Relaxed structures: NbMo4SSe9

Sheets with different numbers of (001) layers were taken from layered NbMo4SSe9, stacked as in the bulk. Indices refer to the conventional cell of the ordered crystal (Cm). Each sheet stands free in vacuum, and its atoms and in-plane lattice relaxed.

NbMo4SSe9 (Cm), relaxed in rVV10:
{"group": "Cm", "cell": {"a": 5.869, "b": 16.909, "c": 6.679, "beta": 106.83}, "sites": [["Mo", "4b", 0.3313, 0.2012, 0.0025], ["Mo", "4b", 0.3331, 0.4007, 0.0012], ["Nb", "2a", 0.342, 0, 0.0009], ["S", "2a", 0.2534, 0.5, 0.2381], ["Se", "2a", 0.0864, 0.5, 0.7302], ["Se", "4b", 0.0787, 0.3006, 0.7421], ["Se", "4b", 0.0788, 0.1016, 0.7386], ["Se", "4b", 0.2507, 0.3014, 0.2633], ["Se", "4b", 0.2523, 0.101, 0.2652]]}

A sheet of NbMo4SSe9 (Cm), 1 layer, relaxed in r2SCAN+D3(BJ):
15
Lattice="8.804 0.0022 0 -1.892 5.4507 0 0 0 16.42" pbc="T T F"
Se 5.048 0.751 6.528
Se 2.484 2.915 6.528
Se 5.629 4.004 6.526
Se 0.013 5.108 6.526
S -0.613 1.766 6.698
Mo 6.914 0.372 8.191
Mo 1.254 1.461 8.191
Mo 4.365 2.546 8.176
Nb -1.246 3.59 8.189
Mo 1.908 4.747 8.176
Se 5.031 0.749 9.828
Se 2.499 2.923 9.828
Se 5.616 3.994 9.839
Se 0.029 5.108 9.839
Se -0.614 1.768 9.896

A sheet of NbMo4SSe9 (Cm), 1 layer, relaxed in rVV10:
15
Lattice="8.9177 0.0019 0 -1.9166 5.5216 0 0 0 16.42" pbc="T T F"
Se 5.114 0.76 6.494
Se 2.516 2.951 6.494
Se 5.704 4.056 6.491
Se 0.011 5.173 6.491
S -0.622 1.793 6.677
Mo 7.007 0.376 8.191
Mo 1.268 1.478 8.191
Mo 4.421 2.579 8.175
Nb -1.263 3.64 8.188
Mo 1.933 4.809 8.175
Se 5.097 0.757 9.86
Se -0.623 1.794 9.93
Se 2.531 2.96 9.86
Se 5.691 4.045 9.873
Se 0.028 5.173 9.873

A sheet of NbMo4SSe9 (Cm), 2 layers, relaxed in r2SCAN+D3(BJ):
30
Lattice="8.7966 0.0004 0 -1.8915 5.4494 0 0 0 22.8117" pbc="T T F"
Se 5.043 0.748 6.564
Se 2.483 2.913 6.564
Se 5.624 4.002 6.55
Se 0.011 5.107 6.55
S -0.613 1.766 6.722
Mo 6.915 0.369 8.229
Mo 1.249 1.455 8.229
Mo 4.368 2.549 8.215
Nb -1.247 3.592 8.221
Mo 1.897 4.744 8.215
Se 5.028 0.747 9.851
Se -0.615 1.771 9.918
Se 2.496 2.921 9.851
Se 5.621 3.994 9.868
Se 0.018 5.103 9.868
Se 3.104 1.117 12.899
Se 6.254 2.205 12.893
Se 0.63 3.306 12.893
Se 3.776 4.403 12.899
S -1.884 5.428 13.056
Mo 4.989 0.752 14.533
Mo 2.523 2.949 14.533
Mo 5.649 4.024 14.543
Mo -0.022 5.109 14.543
Nb -0.624 1.798 14.552
Se 3.118 1.124 16.185
Se 6.233 2.198 16.207
Se 0.65 3.313 16.207
Se 3.761 4.4 16.185
Se -1.882 5.422 16.255

A sheet of NbMo4SSe9 (Cm), 2 layers, relaxed in rVV10:
30
Lattice="8.9283 0.0012 0 -1.9193 5.5296 0 0 0 22.8117" pbc="T T F"
Se 5.12 0.758 6.496
Se 2.52 2.954 6.496
Se 5.712 4.061 6.48
Se 0.01 5.18 6.48
S -0.623 1.794 6.665
Mo 7.023 0.374 8.192
Mo 1.265 1.474 8.192
Mo 4.436 2.588 8.177
Nb -1.265 3.645 8.184
Mo 1.924 4.814 8.177
Se 5.104 0.757 9.843
Se 2.534 2.962 9.843
Se -0.624 1.799 9.917
Se 5.708 4.053 9.863
Se 0.017 5.176 9.863
Se 3.15 1.133 12.903
Se 6.35 2.239 12.896
Se 0.637 3.354 12.896
Se 3.834 4.469 12.903
S -1.913 5.511 13.072
Mo 5.065 0.766 14.568
Nb -0.634 1.826 14.589
Mo 2.559 2.994 14.568
Mo 5.737 4.086 14.579
Mo -0.025 5.184 14.579
Se 3.165 1.141 16.251
Se 6.328 2.232 16.274
Se 0.659 3.362 16.274
Se 3.818 4.465 16.251
Se -1.911 5.505 16.326
